Relaxed structures: CdCr2Se4

In CdCr2Se4, one Cd atom in 4 was replaced by Al, Fe or Au. All runs used one cell of 28 atoms, in which the atoms and the lattice relaxed.

CdCr2Se4 (I41/amd), spin-polarized, relaxed in r2SCAN (VASP):
{"group": "I4_1/amd", "origin": 2, "cell": {"a": 7.646, "c": 10.806}, "sites": [["Cd", "4b", 0, 0.25, 0.375], ["Cr", "8c", 0, 0, 0], ["Se", "16h", 0, 0.0296, 0.7647]]}

Al substituting for Cd in CdCr2Se4 (I41/amd), 1 in 4, spin-polarized, relaxed in r2SCAN (VASP):
{"group": "P-4m2", "cell": {"a": 7.608, "c": 10.785}, "sites": [["Al", "1d", 0, 0, 0.5], ["Cd", "1b", 0.5, 0.5, 0], ["Cd", "2g", 0, 0.5, 0.2486], ["Cr", "4j", 0, 0.2477, 0.8724], ["Cr", "4k", 0.2499, 0.5, 0.6206], ["Se", "4j", 0, 0.2224, 0.1083], ["Se", "4j", 0, 0.2631, 0.629], ["Se", "4k", 0.22, 0.5, 0.8559], ["Se", "4k", 0.2808, 0.5, 0.3878]]}

Al substituting for Cd in CdCr2Se4 (I41/amd), 1 in 4, spin-polarized, relaxed in PBEsol (VASP):
{"group": "P-4m2", "cell": {"a": 7.522, "c": 10.622}, "sites": [["Al", "1d", 0, 0, 0.5], ["Cd", "1b", 0.5, 0.5, 0], ["Cd", "2g", 0, 0.5, 0.2484], ["Cr", "4j", 0, 0.248, 0.8723], ["Cr", "4k", 0.2498, 0.5, 0.6209], ["Se", "4j", 0, 0.2203, 0.1076], ["Se", "4j", 0, 0.2679, 0.6306], ["Se", "4k", 0.2182, 0.5, 0.8557], ["Se", "4k", 0.2829, 0.5, 0.388]]}

Fe substituting for Cd in CdCr2Se4 (I41/amd), 1 in 4, spin-polarized, relaxed in r2SCAN (VASP):
{"group": "P-4m2", "cell": {"a": 7.607, "c": 10.727}, "sites": [["Cd", "1b", 0.5, 0.5, 0], ["Cd", "2g", 0, 0.5, 0.2501], ["Cr", "4j", 0, 0.2484, 0.8721], ["Cr", "4k", 0.2478, 0.5, 0.6222], ["Fe", "1d", 0, 0, 0.5], ["Se", "4j", 0, 0.2216, 0.1093], ["Se", "4j", 0, 0.2678, 0.6306], ["Se", "4k", 0.2195, 0.5, 0.8576], ["Se", "4k", 0.281, 0.5, 0.388]]}

Fe substituting for Cd in CdCr2Se4 (I41/amd), 1 in 4, spin-polarized, relaxed in PBEsol (VASP):
{"group": "P-4m2", "cell": {"a": 7.496, "c": 10.625}, "sites": [["Cd", "1b", 0.5, 0.5, 0], ["Cd", "2g", 0, 0.5, 0.2499], ["Cr", "4j", 0, 0.2483, 0.8718], ["Cr", "4k", 0.2475, 0.5, 0.622], ["Fe", "1d", 0, 0, 0.5], ["Se", "4j", 0, 0.221, 0.1077], ["Se", "4j", 0, 0.2649, 0.6304], ["Se", "4k", 0.2185, 0.5, 0.8558], ["Se", "4k", 0.282, 0.5, 0.3891]]}

Au substituting for Cd in CdCr2Se4 (I41/amd), 1 in 4, spin-polarized, relaxed in r2SCAN (VASP) (doubtful):
{"group": "P-4m2", "cell": {"a": 7.605, "c": 10.788}, "sites": [["Au", "1d", 0, 0, 0.5], ["Cd", "1b", 0.5, 0.5, 0], ["Cd", "2g", 0, 0.5, 0.251], ["Cr", "4j", 0, 0.2494, 0.8728], ["Cr", "4k", 0.2475, 0.5, 0.6237], ["Se", "4j", 0, 0.2216, 0.1098], ["Se", "4j", 0, 0.2749, 0.6373], ["Se", "4k", 0.2208, 0.5, 0.8585], ["Se", "4k", 0.2795, 0.5, 0.3899]]}

Au substituting for Cd in CdCr2Se4 (I41/amd), 1 in 4, spin-polarized, relaxed in PBEsol (VASP):
{"group": "P-4m2", "cell": {"a": 7.528, "c": 10.609}, "sites": [["Au", "1d", 0, 0, 0.5], ["Cd", "1b", 0.5, 0.5, 0], ["Cd", "2g", 0, 0.5, 0.251], ["Cr", "4j", 0, 0.2488, 0.8721], ["Cr", "4k", 0.2463, 0.5, 0.6232], ["Se", "4j", 0, 0.2194, 0.1095], ["Se", "4j", 0, 0.2771, 0.6359], ["Se", "4k", 0.2184, 0.5, 0.8584], ["Se", "4k", 0.2819, 0.5, 0.3895]]}
